Relaxed structures: KBiZr2O6

A uniaxial stress strained KBiZr2O6 along [010]. Positive strain is tensile. Indices refer to the conventional cell of the ordered crystal (Pmm2). The atoms and the rest of the lattice relaxed, so that the only stress is the imposed one.

KBiZr2O6 (Pmm2), +1.2% uniaxial strain along [010], relaxed in PBE (VASP):
{"group": "Pmm2", "cell": {"a": 4.133, "b": 8.516, "c": 4.231}, "sites": [["Bi", "1d", 0.5, 0.5, 0.2834], ["K", "1c", 0.5, 0, 0.4125], ["O", "1a", 0, 0, 0.9363], ["O", "1b", 0, 0.5, 0.0108], ["O", "2g", 0, 0.2538, 0.4428], ["O", "2h", 0.5, 0.287, 0.9639], ["Zr", "2g", 0, 0.2413, 0.9118]]}

KBiZr2O6 (Pmm2), +2.4% uniaxial strain along [010], relaxed in PBE (VASP):
{"group": "Pmm2", "cell": {"a": 4.122, "b": 8.617, "c": 4.213}, "sites": [["Bi", "1d", 0.5, 0.5, 0.2802], ["K", "1c", 0.5, 0, 0.4149], ["O", "1a", 0, 0, 0.9353], ["O", "1b", 0, 0.5, 0.0089], ["O", "2g", 0, 0.2521, 0.4424], ["O", "2h", 0.5, 0.2876, 0.9637], ["Zr", "2g", 0, 0.2399, 0.9142]]}

KBiZr2O6 (Pmm2), +3.6% uniaxial strain along [010], relaxed in PBE (VASP):
{"group": "Pmm2", "cell": {"a": 4.108, "b": 8.718, "c": 4.198}, "sites": [["Bi", "1d", 0.5, 0.5, 0.277], ["K", "1c", 0.5, 0, 0.417], ["O", "1a", 0, 0, 0.9346], ["O", "1b", 0, 0.5, 0.0074], ["O", "2g", 0, 0.2501, 0.4422], ["O", "2h", 0.5, 0.2882, 0.9635], ["Zr", "2g", 0, 0.2383, 0.9163]]}

KBiZr2O6 (Pmm2), +3.6% uniaxial strain along [010], other dimensions held, relaxed in PBE (VASP):
{"group": "Pmm2", "cell": {"a": 4.144, "b": 8.718, "c": 4.252}, "sites": [["Bi", "1d", 0.5, 0.5, 0.2715], ["K", "1c", 0.5, 0, 0.4137], ["O", "1a", 0, 0, 0.9356], ["O", "1b", 0, 0.5, 0.0093], ["O", "2g", 0, 0.25, 0.4466], ["O", "2h", 0.5, 0.2872, 0.9655], ["Zr", "2g", 0, 0.2387, 0.9129]]}
